Relaxed structures: Hf2WAl3

In Hf2WAl3, every Al atom was replaced by Ga or Sn. Each began in the structure of Hf2WAl3, and the atoms and the lattice relaxed within its symmetry.

Hf2WAl3 (R-3m), relaxed in LDA (VASP):
{"group": "R-3m", "cell": {"a": 5.199, "c": 12.951}, "sites": [["Al", "9d", 0, 0.5, 0.5], ["Hf", "6c", 0, 0, 0.3704], ["W", "3a", 0, 0, 0]]}

Hf2WAl3 (R-3m), relaxed in mBEEF (VASP):
{"group": "R-3m", "cell": {"a": 5.229, "c": 12.959}, "sites": [["Al", "9d", 0, 0.5, 0.5], ["Hf", "6c", 0, 0, 0.3704], ["W", "3a", 0, 0, 0]]}

Hf2WGa3 (R-3m), relaxed in LDA (VASP):
{"group": "R-3m", "cell": {"a": 5.157, "c": 12.781}, "sites": [["Ga", "9d", 0, 0.5, 0.5], ["Hf", "6c", 0, 0, 0.3695], ["W", "3a", 0, 0, 0]]}

Hf2WGa3 (R-3m), relaxed in mBEEF (VASP):
{"group": "R-3m", "cell": {"a": 5.181, "c": 12.84}, "sites": [["Ga", "9d", 0, 0.5, 0.5], ["Hf", "6c", 0, 0, 0.3689], ["W", "3a", 0, 0, 0]]}

Hf2WSn3 (R-3m), unstable to distortion according to a learned potential, relaxed in PBEsol (our DFT code):
{"group": "R-3m", "cell": {"a": 5.745, "c": 12.987}, "sites": [["Hf", "6c", 0, 0, 0.373], ["Sn", "9d", 0, 0.5, 0.5], ["W", "3a", 0, 0, 0]]}

Hf2WSn3 (R-3m), unstable to distortion according to a learned potential, relaxed in LDA (VASP):
{"group": "R-3m", "cell": {"a": 5.698, "c": 12.898}, "sites": [["Hf", "6c", 0, 0, 0.3729], ["Sn", "9d", 0, 0.5, 0.5], ["W", "3a", 0, 0, 0]]}

Hf2WSn3 (R-3m), unstable to distortion according to a learned potential, relaxed in r2SCAN+SOC (our DFT code):
{"group": "R-3m", "cell": {"a": 5.776, "c": 13.044}, "sites": [["Hf", "6c", 0, 0, 0.373], ["Sn", "9d", 0, 0.5, 0.5], ["W", "3a", 0, 0, 0]]}

Hf2WSn3 (R-3m), unstable to distortion according to a learned potential, relaxed in mBEEF (VASP):
{"group": "R-3m", "cell": {"a": 5.733, "c": 12.94}, "sites": [["Hf", "6c", 0, 0, 0.3729], ["Sn", "9d", 0, 0.5, 0.5], ["W", "3a", 0, 0, 0]]}

Hf2WSn3 (R-3m), unstable to distortion according to a learned potential, relaxed in HSE06 (our DFT code):
{"group": "R-3m", "cell": {"a": 5.766, "c": 13.065}, "sites": [["Hf", "6c", 0, 0, 0.3731], ["Sn", "9d", 0, 0.5, 0.5], ["W", "3a", 0, 0, 0]]}

Hf2WGa3 (R-3m), held on the lattice of Hf2WAl3, relaxed in r2SCAN (our DFT code):
{"group": "R-3m", "cell": {"a": 5.258, "c": 13.1}, "sites": [["Ga", "9d", 0, 0.5, 0.5], ["Hf", "6c", 0, 0, 0.3695], ["W", "3a", 0, 0, 0]]}

Hf2WGa3 (R-3m), held on the lattice of Hf2WAl3, relaxed in PBEsol (our DFT code):
{"group": "R-3m", "cell": {"a": 5.238, "c": 13.037}, "sites": [["Ga", "9d", 0, 0.5, 0.5], ["Hf", "6c", 0, 0, 0.3689], ["W", "3a", 0, 0, 0]]}

Hf2WGa3 (R-3m), held on the lattice of Hf2WAl3, relaxed in LDA (VASP):
{"group": "R-3m", "cell": {"a": 5.199, "c": 12.951}, "sites": [["Ga", "9d", 0, 0.5, 0.5], ["Hf", "6c", 0, 0, 0.3687], ["W", "3a", 0, 0, 0]]}

Hf2WGa3 (R-3m), held on the lattice of Hf2WAl3, relaxed in r2SCAN+SOC (our DFT code):
{"group": "R-3m", "cell": {"a": 5.256, "c": 13.088}, "sites": [["Ga", "9d", 0, 0.5, 0.5], ["Hf", "6c", 0, 0, 0.3697], ["W", "3a", 0, 0, 0]]}

Hf2WGa3 (R-3m), held on the lattice of Hf2WAl3, relaxed in mBEEF (VASP):
{"group": "R-3m", "cell": {"a": 5.229, "c": 12.959}, "sites": [["Ga", "9d", 0, 0.5, 0.5], ["Hf", "6c", 0, 0, 0.3684], ["W", "3a", 0, 0, 0]]}

Hf2WGa3 (R-3m), held on the lattice of Hf2WAl3, relaxed in HSE06 (our DFT code):
{"group": "R-3m", "cell": {"a": 5.269, "c": 13.084}, "sites": [["Ga", "9d", 0, 0.5, 0.5], ["Hf", "6c", 0, 0, 0.3692], ["W", "3a", 0, 0, 0]]}
